Orthorhombic Cr3V2Si3 from first principles

The starting structure is Materials Project mp-1216681.

Method
VASP relaxed the atoms and the lattice in PBE, with PBE PAW potentials (Si, V_pv, Cr_pv), a 520 eV cutoff, Gaussian smearing of 0.1 eV and 6×6×6 k-points along the computed cell's own vectors. The spins are collinear and spin–orbit coupling is left out, so no moment has an orbital part. An atom's moment is the part within a sphere round it, so the atoms' moments needn't add up to the cell's.

Computing times, on virtual CPUs of a shared server
Method | k-points | Work | Runs | Total CPU time
PBE (VASP) | 6×6×6 | 1 cell of 16 atoms, relaxed | 5 | 4 h
A total includes any relaxation, mostly from another method's geometry, and further runs for band edges, spin states, other properties or references, whose cells and meshes can differ.

The PBE formation energy is against the pure elements, each relaxed by the same method, and has no fitted corrections. In a test on known compounds, such values lay typically 0.05 eV per atom from measured enthalpies, and over 0.18 in one case of ten. It doesn't show whether the crystal is stable against other compounds.

Results
Net spin moment of the 16-atom cell: PBE gives 0.00 μB
Formation energy: PBE gives −0.427 eV/atom
Volume: PBE gives 12.27 Å³ per atom

In PBE the state given has no atom with a moment of 0.1 μB or more, and no gap or one of under 0.1 eV. Its spins started with sizes of 2.5 μB on V and 3 μB on Cr. The crystal was first relaxed from a start with parallel spins, and two other patterns of signs were then tried at that geometry. Both ended with much the same moments as the first. An order that wasn't tried may lie lower. The relaxation kept the symmetry of the atoms and their starting spins. Any distortions of under 0.02 Å were then averaged out.

Structure
The crystal is orthorhombic (Ibam). Its 16-atom cell in POSCAR format:
Cr3V2Si3
1.0
-4.5741 4.6101 2.3276
4.5741 -4.6101 2.3276
4.5741 4.6101 -2.3276
Si V Cr
6 4 6
Direct
0.25 0.25 0
0.75 0.75 0
0.6663 0.1629 0.8292
0.3337 0.8371 0.1708
0.1663 0.3371 0.5033
0.8337 0.6629 0.4967
0.5778 0.7308 0.3086
0.4222 0.2692 0.6914
0.0778 0.7692 0.847
0.9222 0.2308 0.153
0.2765 0.5772 0.8537
0.7235 0.4228 0.1463
0.2235 0.0772 0.3007
0.7765 0.9228 0.6993
0.25 0.75 0.5
0.75 0.25 0.5

Spin moments in μB, in the same order of atoms:
PBE: 0.00 0.00 0.00 0.00 0.00 0.00 0.00 0.00 0.00 0.00 0.00 0.00 0.00 0.00 0.00 0.00